Relaxed structures: InAl2PAs2

Films of InAl2PAs2 with (100) faces were cut to different thicknesses. Each has the bulk's composition, and bare surfaces. Indices refer to the conventional cell of the ordered crystal (Imm2). On the tetragonal axes of the simpler crystal in which P and As aren't told apart, (100) is of the type {100}. The in-plane lattice was held at the bulk's, and all atoms relaxed.

InAl2PAs2 (Imm2), relaxed in PBE (VASP):
{"group": "Imm2", "cell": {"a": 4.089, "b": 4.108, "c": 17.432}, "sites": [["Al", "2b", 0, 0.5, 0.3293], ["Al", "2b", 0, 0.5, 0.6668], ["As", "2a", 0, 0, 0.4091], ["As", "2a", 0, 0, 0.7478], ["In", "2b", 0, 0.5, 0.0042], ["P", "2a", 0, 0, 0.0929]]}

The (100) surface of InAl2PAs2 (Imm2), 4.1 Å film, relaxed in PBE (VASP):
12
Lattice="4.1085 0 0 0 17.432 0 0 0 15.0446" pbc="T T F"
As 0 13.352 5.867
As 0 1.968 6.509
P 0 7.167 6.507
Al 2.054 14.232 6.926
In 2.054 8.387 7.304
Al 0 11.548 7.465
Al 2.054 2.832 7.579
In 0 17.103 7.74
Al 0 5.516 8.118
As 2.054 10.684 8.535
P 2.054 15.883 8.537
As 2.054 4.636 9.177

The (100) surface of InAl2PAs2 (Imm2), 6.1 Å film, relaxed in PBE (VASP):
18
Lattice="4.1085 0 0 0 17.432 0 0 0 17.0893" pbc="T T F"
As 0 1.547 6.156
As 0 13.135 6.294
P 0 7.055 6.371
In 2.054 8.44 6.842
Al 2.054 2.722 6.859
Al 2.054 14.326 6.948
In 0 0.242 8.545
As 2.054 4.538 8.545
Al 0 6.008 8.545
As 2.054 10.519 8.545
Al 0 11.983 8.545
P 2.054 16.076 8.545
Al 2.054 14.326 10.141
Al 2.054 2.722 10.23
In 2.054 8.44 10.248
P 0 7.055 10.718
As 0 13.135 10.795
As 0 1.547 10.933

The (100) surface of InAl2PAs2 (Imm2), 8.2 Å film, relaxed in PBE (VASP):
24
Lattice="4.1085 0 0 0 17.432 0 0 0 19.1339" pbc="T T F"
As 0 1.555 6.205
As 0 13.247 6.244
P 0 6.947 6.33
In 2.054 8.294 6.893
Al 2.054 2.671 7.016
Al 2.054 14.32 7.09
Al 0 11.859 8.3
As 2.054 10.437 8.414
In 0 0.15 8.486
Al 0 5.901 8.457
As 2.054 4.471 8.681
P 2.054 16.024 8.702
P 0 7.308 10.431
As 0 13.187 10.453
In 2.054 8.866 10.648
As 0 1.721 10.72
Al 2.054 14.617 10.677
Al 2.054 3.143 10.834
Al 0 5.604 12.044
Al 0 11.387 12.117
In 0 17.01 12.241
P 2.054 15.663 12.804
As 2.054 4.531 12.89
As 2.054 10.271 12.929
